Cd5PbTe6 (C2/m)

This crystal was modelled from Cd5HgTe6 (C2/m; itself made from CdTe by substitution) by replacing Hg by Pb.

How was it computed?
We optimised the atoms and lattice with plane-wave r2SCAN in VASP, keeping the symmetry. For comparison we relaxed it with PBE (VASP) and the machine-learned potential PET-MAD-S 1.6.

Computing times, on virtual CPUs of a shared server
Method | k-points | One run
r2SCAN (VASP) | 7×4×7 | not given
r2SCAN (GPAW) | 7×4×7 | 36 min on 8 CPUs
PBE (VASP) | 7×4×7 | not given
revTPSS (VASP) | 7×4×7 | not given
PET-MAD-S 1.6 | n/a | under 1 s on 1 CPU
One run is the wall time to compute the 12-atom cell from scratch, at fixed geometry with those k-points, plus any analysis of its bands, orbitals and charges, which differs between methods.

A machine-learned potential finds that this structure, once disturbed, distorts and gains at least 34 meV per atom.

Where are the atoms?
The crystal is monoclinic (C2/m). Its primitive cell in fractional coordinates:
a, b, c = 4.353, 7.53, 11.525 Å; α, β, γ = 70.75°, 100.89°, 90°
Cd 0 0 0
Cd 0.672 0.6634 0.3441
Cd 0.328 0.3366 0.6559
Cd 0.1651 0.1655 0.3302
Cd 0.8349 0.8345 0.6698
Te 0.0907 0.5814 0.1815
Te 0.7502 0.2437 0.5003
Te 0.4156 0.932 0.8311
Te 0.5844 0.068 0.1689
Te 0.2498 0.7563 0.4997
Te 0.9093 0.4186 0.8185
Pb 0.5 0.5 0

Cd has 6 Te at 3.02 to 3.13 Å.

What does the calculation predict?
Property | Method and value
Formation energy (eV/atom) | r2SCAN gives −0.418, PBE gives −0.304, PET-MAD-S 1.6 gives −0.431
Volume per atom (Å³) | r2SCAN gives 29.12, PBE gives 29.88, PET-MAD-S 1.6 gives 29.23
Bulk modulus (GPa) | PET-MAD-S 1.6 gives 47

It has no band gap in r2SCAN.

What is known of its stability?
At 0 K, PET-MAD-S 1.6 finds no imaginary vibration in a supercell of 24 atoms.